Cd2PbS2Te (P3m1)

Cd2PbS2Te was built from Cd2ZnS2Te (P3m1; itself made from CdS by substitution) by replacing Zn by Hg, then replacing Hg by Pb.

We optimised the atoms and lattice with plane-wave r2SCAN in our DFT code, keeping the symmetry. For comparison we relaxed it with the hybrid HSE06 (our DFT code) and PBEsol (our DFT code).

Computing times, on virtual CPUs of a shared AMD EPYC server
Method | k-points | One run
r2SCAN (our DFT code) | 7×7×3 | 44 s on 1 CPU
r2SCAN (VASP) | 7×7×3 | not given
PBEsol (our DFT code) | 7×7×3 | 27 s on 1 CPU
rSCAN (GPAW) | 7×7×3 | not given
MS1 (VASP) | 7×7×3 | not given
HSE06 (our DFT code) | 4×4×2 | 60 s on 1 CPU
TPSSh (VASP) | 4×4×2 | not given
One run is the wall time to compute the 6-atom cell from scratch, at fixed geometry with those k-points, plus any analysis of its bands, orbitals and charges, which differs between methods. Semilocal runs correct the energies, forces and stresses of HSE06 (our DFT code) and TPSSh (VASP) for a coarse k-mesh, and a single run's time leaves them out.

A machine-learned potential finds that this structure, once disturbed, distorts and gains at least 54 meV per atom. Spin-orbit coupling is left out of the properties listed below, though the crystal holds Pb and Te. The formation energy's elemental references include the S8 molecule. The HSE06 k-mesh is coarse, which can put its gap about 0.1 eV off.

The crystal is trigonal (P3m1). Its primitive cell in JSON:
{"lattice_angstrom": [[4.4026, 0.0, 0.0], [-2.2013, 3.8128, 0.0], [0.0, 0.0, 11.4042]], "species": ["S", "S", "Pb", "Cd", "Cd", "Te"], "fractional": [[0.0, 0.0, 0.2637], [0.6667, 0.3333, 0.544], [0.3333, 0.6667, 0.648], [0.0, 0.0, 0.0386], [0.6667, 0.3333, 0.3172], [0.3333, 0.6667, 0.9385]]}

At 0 K, r2SCAN finds no imaginary vibration at the zone centre, though PBEsol finds a vibration that is very soft or unstable.

Property | r2SCAN | HSE06 | PBEsol
Band gap (eV) | 0.81 | 1.22 | 0.44
Formation energy (eV/atom) | −0.580 | −0.546 | −0.408
Volume per atom (Å³) | 31.91 | 32.05 | 31.00
Harmonic-mean electron mass (m_e) | 0.302 | 0.304 | 0.245
Harmonic-mean hole mass (m_e) | 0.35 | 0.35 | 0.29

In r2SCAN the gap is direct; the valence edge is mainly Te p.